Relaxed structures: Li2RhAlO4

In Li2RhAlO4, every Al atom was replaced by Sc, Ga or In. Each began in the structure of Li2RhAlO4, and the atoms and the lattice relaxed within its symmetry.

Li2RhAlO4 (P-3m1), unstable to distortion according to a learned potential, relaxed in optB86b-vdW (VASP):
{"group": "P-3m1", "cell": {"a": 2.993, "c": 11.165}, "sites": [["Al", "1b", 0, 0, 0.5], ["Li", "2d", "1/3", "2/3", 0.2554], ["O", "2d", "1/3", "2/3", 0.0972], ["O", "2d", "1/3", "2/3", 0.414], ["Rh", "1a", 0, 0, 0]]}

Li2RhAlO4 (P-3m1), unstable to distortion according to a learned potential, relaxed in SCAN (VASP):
{"group": "P-3m1", "cell": {"a": 2.972, "c": 11.136}, "sites": [["Al", "1b", 0, 0, 0.5], ["Li", "2d", "1/3", "2/3", 0.2573], ["O", "2d", "1/3", "2/3", 0.0987], ["O", "2d", "1/3", "2/3", 0.4149], ["Rh", "1a", 0, 0, 0]]}

Li2RhAlO4 (P-3m1), unstable to distortion according to a learned potential, relaxed in AM05 (SIESTA):
{"group": "P-3m1", "cell": {"a": 2.995, "c": 11.195}, "sites": [["Al", "1b", 0, 0, 0.5], ["Li", "2d", "1/3", "2/3", 0.2542], ["O", "2d", "1/3", "2/3", 0.095], ["O", "2d", "1/3", "2/3", 0.4136], ["Rh", "1a", 0, 0, 0]]}

Li2RhScO4 (P-3m1), unstable to distortion according to a learned potential, relaxed in optB86b-vdW (VASP):
{"group": "P-3m1", "cell": {"a": 3.178, "c": 11.134}, "sites": [["Li", "2d", "1/3", "2/3", 0.2447], ["O", "2d", "1/3", "2/3", 0.0855], ["O", "2d", "1/3", "2/3", 0.4038], ["Rh", "1a", 0, 0, 0], ["Sc", "1b", 0, 0, 0.5]]}

Li2RhScO4 (P-3m1), unstable to distortion according to a learned potential, relaxed in AM05 (SIESTA):
{"group": "P-3m1", "cell": {"a": 3.173, "c": 11.131}, "sites": [["Li", "2d", "1/3", "2/3", 0.2445], ["O", "2d", "1/3", "2/3", 0.084], ["O", "2d", "1/3", "2/3", 0.4048], ["Rh", "1a", 0, 0, 0], ["Sc", "1b", 0, 0, 0.5]]}

Li2RhGaO4 (P-3m1), unstable to distortion according to a learned potential, relaxed in optB86b-vdW (VASP):
{"group": "P-3m1", "cell": {"a": 3.07, "c": 11.173}, "sites": [["Ga", "1b", 0, 0, 0.5], ["Li", "2d", "1/3", "2/3", 0.2503], ["O", "2d", "1/3", "2/3", 0.092], ["O", "2d", "1/3", "2/3", 0.4091], ["Rh", "1a", 0, 0, 0]]}

Li2RhGaO4 (P-3m1), unstable to distortion according to a learned potential, relaxed in SCAN (VASP):
{"group": "P-3m1", "cell": {"a": 3.047, "c": 11.156}, "sites": [["Ga", "1b", 0, 0, 0.5], ["Li", "2d", "1/3", "2/3", 0.2513], ["O", "2d", "1/3", "2/3", 0.0934], ["O", "2d", "1/3", "2/3", 0.4099], ["Rh", "1a", 0, 0, 0]]}

Li2RhGaO4 (P-3m1), unstable to distortion according to a learned potential, relaxed in AM05 (SIESTA):
{"group": "P-3m1", "cell": {"a": 3.071, "c": 11.201}, "sites": [["Ga", "1b", 0, 0, 0.5], ["Li", "2d", "1/3", "2/3", 0.2492], ["O", "2d", "1/3", "2/3", 0.0899], ["O", "2d", "1/3", "2/3", 0.4089], ["Rh", "1a", 0, 0, 0]]}

Li2RhInO4 (P-3m1), unstable to distortion according to a learned potential, relaxed in optB86b-vdW (VASP):
{"group": "P-3m1", "cell": {"a": 3.232, "c": 11.234}, "sites": [["In", "1b", 0, 0, 0.5], ["Li", "2d", "1/3", "2/3", 0.2396], ["O", "2d", "1/3", "2/3", 0.0815], ["O", "2d", "1/3", "2/3", 0.3975], ["Rh", "1a", 0, 0, 0]]}

Li2RhInO4 (P-3m1), unstable to distortion according to a learned potential, relaxed in SCAN (VASP):
{"group": "P-3m1", "cell": {"a": 3.208, "c": 11.239}, "sites": [["In", "1b", 0, 0, 0.5], ["Li", "2d", "1/3", "2/3", 0.2415], ["O", "2d", "1/3", "2/3", 0.0841], ["O", "2d", "1/3", "2/3", 0.3985], ["Rh", "1a", 0, 0, 0]]}

Li2RhInO4 (P-3m1), unstable to distortion according to a learned potential, relaxed in AM05 (SIESTA):
{"group": "P-3m1", "cell": {"a": 3.233, "c": 11.266}, "sites": [["In", "1b", 0, 0, 0.5], ["Li", "2d", "1/3", "2/3", 0.2387], ["O", "2d", "1/3", "2/3", 0.0794], ["O", "2d", "1/3", "2/3", 0.3977], ["Rh", "1a", 0, 0, 0]]}

Li2RhScO4 (P-3m1), held on the lattice of Li2RhAlO4, relaxed in PBEsol (Quantum ESPRESSO):
{"group": "P-3m1", "cell": {"a": 2.987, "c": 11.095}, "sites": [["Li", "2d", "1/3", "2/3", 0.2475], ["O", "2d", "1/3", "2/3", 0.0933], ["O", "2d", "1/3", "2/3", 0.4009], ["Rh", "1a", 0, 0, 0], ["Sc", "1b", 0, 0, 0.5]]}

Li2RhScO4 (P-3m1), held on the lattice of Li2RhAlO4, relaxed in optB86b-vdW (VASP):
{"group": "P-3m1", "cell": {"a": 2.993, "c": 11.165}, "sites": [["Li", "2d", "1/3", "2/3", 0.2475], ["O", "2d", "1/3", "2/3", 0.0939], ["O", "2d", "1/3", "2/3", 0.4004], ["Rh", "1a", 0, 0, 0], ["Sc", "1b", 0, 0, 0.5]]}

Li2RhScO4 (P-3m1), held on the lattice of Li2RhAlO4, relaxed in AM05 (SIESTA):
{"group": "P-3m1", "cell": {"a": 2.995, "c": 11.195}, "sites": [["Li", "2d", "1/3", "2/3", 0.2474], ["O", "2d", "1/3", "2/3", 0.0925], ["O", "2d", "1/3", "2/3", 0.4016], ["Rh", "1a", 0, 0, 0], ["Sc", "1b", 0, 0, 0.5]]}
